Relaxed structures: NaIn2I3

In NaIn2I3, every I atom was replaced by Cl or Br. Each began in the structure of NaIn2I3, and the atoms and the lattice relaxed within its symmetry.

NaIn2I3 (Immm), relaxed in HSE06 (our DFT code):
{"group": "Immm", "cell": {"a": 4.777, "b": 6.904, "c": 14.778}, "sites": [["I", "2d", 0, 0.5, 0], ["I", "4j", 0, 0.5, 0.3502], ["In", "4i", 0, 0, 0.3326], ["Na", "2a", 0, 0, 0]]}

NaIn2I3 (Immm), relaxed in PBEsol (our DFT code):
{"group": "Immm", "cell": {"a": 4.675, "b": 6.72, "c": 14.338}, "sites": [["I", "2d", 0, 0.5, 0], ["I", "4j", 0, 0.5, 0.3468], ["In", "4i", 0, 0, 0.332], ["Na", "2a", 0, 0, 0]]}

NaIn2I3 (Immm), relaxed in GAM (VASP):
{"group": "Immm", "cell": {"a": 4.948, "b": 7.151, "c": 15.217}, "sites": [["I", "2d", 0, 0.5, 0], ["I", "4j", 0, 0.5, 0.3513], ["In", "4i", 0, 0, 0.3324], ["Na", "2a", 0, 0, 0]]}

NaIn2I3 (Immm), relaxed in LAK (VASP):
{"group": "Immm", "cell": {"a": 4.771, "b": 7.001, "c": 15.249}, "sites": [["I", "2d", 0, 0.5, 0], ["I", "4j", 0, 0.5, 0.3566], ["In", "4i", 0, 0, 0.334], ["Na", "2a", 0, 0, 0]]}

NaIn2I3 (Immm), relaxed in LDA (CP2K):
{"group": "Immm", "cell": {"a": 4.61, "b": 6.626, "c": 14.123}, "sites": [["I", "2d", 0, 0.5, 0], ["I", "4j", 0, 0.5, 0.347], ["In", "4i", 0, 0, 0.3319], ["Na", "2a", 0, 0, 0]]}

NaIn2Cl3 (Immm), unstable to distortion according to a learned potential, relaxed in HSE06 (our DFT code):
{"group": "Immm", "cell": {"a": 4.152, "b": 6.123, "c": 14.032}, "sites": [["Cl", "2d", 0, 0.5, 0], ["Cl", "4j", 0, 0.5, 0.3649], ["In", "4i", 0, 0, 0.3358], ["Na", "2a", 0, 0, 0]]}

NaIn2Cl3 (Immm), unstable to distortion according to a learned potential, relaxed in PBEsol (our DFT code):
{"group": "Immm", "cell": {"a": 4.037, "b": 6.02, "c": 13.636}, "sites": [["Cl", "2d", 0, 0.5, 0], ["Cl", "4j", 0, 0.5, 0.3608], ["In", "4i", 0, 0, 0.3327], ["Na", "2a", 0, 0, 0]]}

NaIn2Cl3 (Immm), unstable to distortion according to a learned potential, relaxed in GAM (VASP):
{"group": "Immm", "cell": {"a": 4.309, "b": 6.292, "c": 13.994}, "sites": [["Cl", "2d", 0, 0.5, 0], ["Cl", "4j", 0, 0.5, 0.3634], ["In", "4i", 0, 0, 0.3349], ["Na", "2a", 0, 0, 0]]}

NaIn2Cl3 (Immm), unstable to distortion according to a learned potential, relaxed in LAK (VASP):
{"group": "Immm", "cell": {"a": 4.066, "b": 6.043, "c": 14.606}, "sites": [["Cl", "2d", 0, 0.5, 0], ["Cl", "4j", 0, 0.5, 0.3734], ["In", "4i", 0, 0, 0.3384], ["Na", "2a", 0, 0, 0]]}

NaIn2Cl3 (Immm), unstable to distortion according to a learned potential, relaxed in LDA (CP2K):
{"group": "Immm", "cell": {"a": 3.946, "b": 5.911, "c": 13.456}, "sites": [["Cl", "2d", 0, 0.5, 0], ["Cl", "4j", 0, 0.5, 0.3611], ["In", "4i", 0, 0, 0.3319], ["Na", "2a", 0, 0, 0]]}

NaIn2Br3 (Immm), relaxed in HSE06 (our DFT code):
{"group": "Immm", "cell": {"a": 4.436, "b": 6.482, "c": 14.191}, "sites": [["Br", "2d", 0, 0.5, 0], ["Br", "4j", 0, 0.5, 0.3573], ["In", "4i", 0, 0, 0.3334], ["Na", "2a", 0, 0, 0]]}

NaIn2Br3 (Immm), relaxed in PBEsol (our DFT code):
{"group": "Immm", "cell": {"a": 4.336, "b": 6.336, "c": 13.808}, "sites": [["Br", "2d", 0, 0.5, 0], ["Br", "4j", 0, 0.5, 0.3541], ["In", "4i", 0, 0, 0.3318], ["Na", "2a", 0, 0, 0]]}

NaIn2Br3 (Immm), relaxed in GAM (VASP):
{"group": "Immm", "cell": {"a": 4.599, "b": 6.678, "c": 14.406}, "sites": [["Br", "2d", 0, 0.5, 0], ["Br", "4j", 0, 0.5, 0.3567], ["In", "4i", 0, 0, 0.3331], ["Na", "2a", 0, 0, 0]]}

NaIn2Br3 (Immm), relaxed in LAK (VASP):
{"group": "Immm", "cell": {"a": 4.365, "b": 6.478, "c": 14.709}, "sites": [["Br", "2d", 0, 0.5, 0], ["Br", "4j", 0, 0.5, 0.3651], ["In", "4i", 0, 0, 0.3342], ["Na", "2a", 0, 0, 0]]}

NaIn2Br3 (Immm), relaxed in LDA (CP2K):
{"group": "Immm", "cell": {"a": 4.253, "b": 6.237, "c": 13.658}, "sites": [["Br", "2d", 0, 0.5, 0], ["Br", "4j", 0, 0.5, 0.355], ["In", "4i", 0, 0, 0.3312], ["Na", "2a", 0, 0, 0]]}
